Computed properties of Be2SiGePSbAs2 (P1)

This crystal was built from Be2Ge2PAs3 (C2) by replacing 33.3% of the As by Sb in an ordered pattern, then rearranging the Be and Ge atoms into a pattern of space group P1, then replacing 50% of the Ge by Si in an ordered pattern.

r2SCAN: meta-GGA DFT (VASP), gave the structure
HSE06: hybrid DFT (VASP), at the r2SCAN geometry
PBEsol: plane-wave DFT (VASP), relaxed for itself

Computing times, on virtual CPUs of a shared Intel Xeon server
Method | k-points | One run
r2SCAN (VASP) | 4×4×4 | not given
r2SCAN (GPAW) | 4×4×4 | 18 min on 8 CPUs
PBEsol (VASP) | 4×4×4 | not given
rSCAN (VASP) | 4×4×4 | not given
HSE06 (VASP) | 2×2×2 | not given
B1WC (VASP) | 2×2×2 | not given
One run is the wall time to compute the 16-atom cell from scratch, at fixed geometry with those k-points, plus any analysis of its bands, orbitals and charges, which differs between methods.

Spin-orbit coupling is left out of the properties listed below, though the crystal holds Sb. The formation energy's elemental references include orthorhombic P.

The crystal is triclinic (P1). Its primitive cell in POSCAR format:
Be2SiGePSbAs2
1.0
-6.0718 -2.7374 0.0433
-3.6286 2.7161 -4.8373
2.417 -5.4379 -4.8761
Si Be P Ge Sb As
2 4 2 2 2 4
Direct
0.2329 0.498 0.6358
0.7322 0.0299 0.1231
0.7559 0.4847 0.3514
0.2564 0.0114 0.8608
0.2822 0.4607 0.1228
0.7643 0.4925 0.9076
0.6233 0.3843 0.1273
0.1375 0.866 0.6438
0.7609 0.9878 0.6364
0.2464 0.0056 0.3908
0.1362 0.8513 0.1104
0.6378 0.4024 0.6313
0.6145 0.8576 0.8886
0.1168 0.3923 0.3672
0.1214 0.3659 0.8883
0.6374 0.8536 0.3703

At 0 K, the machine-learned potential MACE-MPA-0 finds no imaginary vibration at the zone centre.

Method | Band gap (eV) | Formation energy (eV/atom) | Volume per atom (Å³)
r2SCAN | 0.27 | −0.172 | 20.07
HSE06 | 0.67 | n/a | n/a
PBEsol | 0.07 | −0.102 | 19.82

The r2SCAN gap is so narrow that the bands may be crossed or inverted.